Relaxed structures: Sr2TiNbO6

A uniaxial stress strained Sr2TiNbO6 along [100]. Positive strain is tensile. The atoms and the rest of the lattice relaxed, so that the only stress is the imposed one.

Sr2TiNbO6 (P4/mmm), -1.6% uniaxial strain along [100], relaxed in PBE (VASP):
{"group": "Pmmm", "cell": {"a": 3.943, "b": 4.021, "c": 8.036}, "sites": [["Nb", "1h", 0.5, 0.5, 0.5], ["O", "1b", 0.5, 0, 0], ["O", "1d", 0.5, 0, 0.5], ["O", "1e", 0, 0.5, 0], ["O", "1g", 0, 0.5, 0.5], ["O", "2t", 0.5, 0.5, 0.249], ["Sr", "2q", 0, 0, 0.2344], ["Ti", "1f", 0.5, 0.5, 0]]}

Sr2TiNbO6 (P4/mmm), -0.8% uniaxial strain along [100], relaxed in PBE (VASP):
{"group": "Pmmm", "cell": {"a": 3.975, "b": 4.014, "c": 8.021}, "sites": [["Nb", "1h", 0.5, 0.5, 0.5], ["O", "1b", 0.5, 0, 0], ["O", "1d", 0.5, 0, 0.5], ["O", "1e", 0, 0.5, 0], ["O", "1g", 0, 0.5, 0.5], ["O", "2t", 0.5, 0.5, 0.249], ["Sr", "2q", 0, 0, 0.2344], ["Ti", "1f", 0.5, 0.5, 0]]}

Sr2TiNbO6 (P4/mmm), +0.8% uniaxial strain along [100], relaxed in PBE (VASP):
{"group": "Pmmm", "cell": {"a": 4.0, "b": 4.039, "c": 7.993}, "sites": [["Nb", "1h", 0.5, 0.5, 0.5], ["O", "1b", 0.5, 0, 0], ["O", "1d", 0.5, 0, 0.5], ["O", "1e", 0, 0.5, 0], ["O", "1g", 0, 0.5, 0.5], ["O", "2t", 0.5, 0.5, 0.249], ["Sr", "2q", 0, 0, 0.2345], ["Ti", "1f", 0.5, 0.5, 0]]}

Sr2TiNbO6 (P4/mmm), +1.6% uniaxial strain along [100], relaxed in PBE (VASP):
{"group": "Pmmm", "cell": {"a": 3.994, "b": 4.071, "c": 7.979}, "sites": [["Nb", "1h", 0.5, 0.5, 0.5], ["O", "1b", 0.5, 0, 0], ["O", "1d", 0.5, 0, 0.5], ["O", "1e", 0, 0.5, 0], ["O", "1g", 0, 0.5, 0.5], ["O", "2t", 0.5, 0.5, 0.2489], ["Sr", "2q", 0, 0, 0.2346], ["Ti", "1f", 0.5, 0.5, 0]]}

Sr2TiNbO6 (P4/mmm), +1.6% uniaxial strain along [100], other dimensions held, relaxed in PBE (VASP):
{"group": "Pmmm", "cell": {"a": 4.007, "b": 4.071, "c": 8.007}, "sites": [["Nb", "1h", 0.5, 0.5, 0.5], ["O", "1b", 0.5, 0, 0], ["O", "1d", 0.5, 0, 0.5], ["O", "1e", 0, 0.5, 0], ["O", "1g", 0, 0.5, 0.5], ["O", "2t", 0.5, 0.5, 0.2491], ["Sr", "2q", 0, 0, 0.2344], ["Ti", "1f", 0.5, 0.5, 0]]}
